Ti2MoAl5 (Pmm2)

Ti2MoAl5 was built from Ti2NbAl5 (Pmm2; itself made from Ti3Al5 by substitution) by replacing Nb by Mo.

The geometry is from PBEsol (VASP, 450 eV cutoff) under symmetry constraints. Values from the machine-learned potential PET-OMAD-S follow a separate relaxation.

Computing times, on virtual CPUs of a shared server
Method | k-points | One run
PBEsol (VASP) | 11×10×5 | 5.1 min on 1 CPU
revTPSS (VASP) | 11×10×5 | 4 min on 4 CPUs
PET-OMAD-S | n/a | under 1 s on 1 CPU
One run is the wall time to compute the 8-atom cell from scratch, at fixed geometry with those k-points, plus any analysis of its bands, orbitals and charges, which differs between methods.

The density of states is a broadened average over interpolated bands, and can be 20% or more from the value at the Fermi level itself.

data_Ti2MoAl5
_symmetry_space_group_name_H-M 'Pmm2'
_symmetry_Int_Tables_number 25
_cell_length_a 3.812
_cell_length_b 4.051
_cell_length_c 7.952
_cell_angle_alpha 90
_cell_angle_beta 90
_cell_angle_gamma 90
loop_
_atom_site_label
_atom_site_fract_x
_atom_site_fract_y
_atom_site_fract_z
Al1 0 0 0.997
Al2 0 0 0.5067
Al3 0.5 0.5 0.5031
Al4 0.5 0 0.2417
Al5 0.5 0 0.7578
Ti1 0 0.5 0.2656
Ti2 0.5 0.5 0.9939
Mo1 0 0.5 0.7343

At 0 K, PET-OMAD-S finds no imaginary vibration in a supercell of 32 atoms.

Property | Method and value
Formation energy (eV/atom) | PBEsol gives −0.330, PET-OMAD-S gives −0.329
Volume per atom (Å³) | PBEsol gives 15.35, PET-OMAD-S gives 15.30
Bulk modulus (GPa) | PET-OMAD-S gives 118
Density of states at E_F (states/eV per atom) | PBEsol gives 0.60

It has no band gap in PBEsol, and the states at the Fermi level are mainly Ti d and Mo d.